Crystal record: LaNa3Se3 (R-3)

LaNa3Se3 was modelled from LaAg3Te3 (R-3) by replacing Ag by Na, then replacing Te by Se.

Structure relaxed by r2SCAN in the program VASP. Also run on that structure: the hybrid HSE06 (VASP). Relaxed separately: PBEsol (VASP) and the machine-learned potential PET-OMAD-S.

Computing times, on virtual CPUs of a shared AMD EPYC server
Method | k-points | One run
r2SCAN (VASP) | 3×3×3 | 5.7 min on 2 CPUs
PBEsol (VASP) | 3×3×3 | 3.8 min on 1 CPU
rMGGAC (VASP) | 3×3×3 | 38 min on 2 CPUs
r2SCANh (VASP) | 2×2×2 | 3.4 min on 8 CPUs
HSE06 (VASP) | 2×2×2 | 3 min on 8 CPUs
PET-OMAD-S | n/a | under 1 s on 1 CPU
One run is the wall time to compute the 14-atom cell from scratch, at fixed geometry with those k-points, plus any analysis of its bands, orbitals and charges, which differs between methods.

Optical values are for the mean permittivity over polarisations, from direct transitions, broadened by 0.1 eV or more, and lack excitons, local fields and phonons. They have a k-mesh of their own (4×4×4), which can leave them a few per cent off. For HSE06 they come from the transitions of r2SCAN, all moved by the difference between the direct gaps, which can jump by a few tenths of an eV where that gap changes its k-point or its bands. The onset of absorption is not the band gap. In tests on known crystals, it was typically 23% too low in PBEsol and 8% too low in r2SCAN, but 9% too high with the hybrid HSE06. In tests on transparent crystals, the index at 589 nm was typically 11% too high in PBEsol and 6% too high in r2SCAN, and 3 or 4% off with the hybrid HSE06. In tests on known crystals, the index and extinction at 193 nm were typically 0.1 off, and at times 0.6. A method whose gap is too narrow can find absorption in a crystal that is really transparent at that wavelength.

data_LaNa3Se3
_symmetry_space_group_name_H-M 'R-3'
_symmetry_Int_Tables_number 148
_cell_length_a 8.089
_cell_length_b 8.089
_cell_length_c 21.42
_cell_angle_alpha 90
_cell_angle_beta 90
_cell_angle_gamma 120
loop_
_atom_site_label
_atom_site_fract_x
_atom_site_fract_y
_atom_site_fract_z
Na1 0.0119 0.2883 0.1172
Se1 0.0394 0.3261 0.2545
La1 0 0 0.3337

Na has 4 Se at 2.82 to 2.95 Å; La has 6 Se at 3.02 to 3.09 Å.

Property | r2SCAN | HSE06 | PBEsol | PET-OMAD-S
Band gap (eV) | 3.22 | 3.53 | 2.52 | n/a
Formation energy (eV/atom) | −1.650 | n/a | −1.368 | −1.338
Volume per atom (Å³) | 28.90 | n/a | 28.38 | 28.75
Onset of strong absorption (10 per μm), in eV | 3.53 | 3.82 | 3.10 | n/a
Reflectance at 589 nm (%) | 15.9 | 14.8 | 20.0 | n/a
Refractive index at 589 nm | 2.33 | 2.25 | 2.62 | n/a
Extinction coefficient at 193 nm | 1.59 | 1.45 | 1.91 | n/a
Bulk modulus (GPa) | n/a | n/a | n/a | 29

In r2SCAN the gap is direct; the valence edge is mainly Se p; the conduction edge is mainly Se s and Na s.

At 0 K, PBEsol finds no imaginary vibration at the zone centre.